Relaxed structures: SiO2

In SiO2, one Si atom in 8 was replaced by Nb or Pd. All runs used one cell of 24 atoms, in which the atoms and the lattice relaxed.

Nb substituting for Si in SiO2 (P42/mnm), 1 in 8, spin-polarized, relaxed in LDA (VASP):
{"group": "Immm", "cell": {"a": 5.939, "b": 6.051, "c": 10.984}, "sites": [["Nb", "2b", 0, 0.5, 0.5], ["O", "4g", 0, 0.1897, 0], ["O", "4h", 0, 0.1798, 0.5], ["O", "8l", 0, 0.1949, 0.2526], ["O", "8m", 0.1928, 0.5, 0.1219], ["O", "8m", 0.205, 0.5, 0.3578], ["Si", "2d", 0, 0.5, 0], ["Si", "4i", 0, 0, 0.1289], ["Si", "4i", 0, 0, 0.3731], ["Si", "4j", 0, 0.5, 0.2443]]}

Pd substituting for Si in SiO2 (P42/mnm), 1 in 8, relaxed in LDA (VASP):
{"group": "Immm", "cell": {"a": 5.935, "b": 5.969, "c": 10.888}, "sites": [["O", "4g", 0, 0.1914, 0], ["O", "4h", 0, 0.1806, 0.5], ["O", "8l", 0, 0.1941, 0.251], ["O", "8m", 0.1928, 0.5, 0.1236], ["O", "8m", 0.2028, 0.5, 0.3621], ["Pd", "2b", 0, 0.5, 0.5], ["Si", "2d", 0, 0.5, 0], ["Si", "4i", 0, 0, 0.1263], ["Si", "4i", 0, 0, 0.3729], ["Si", "4j", 0, 0.5, 0.2458]]}
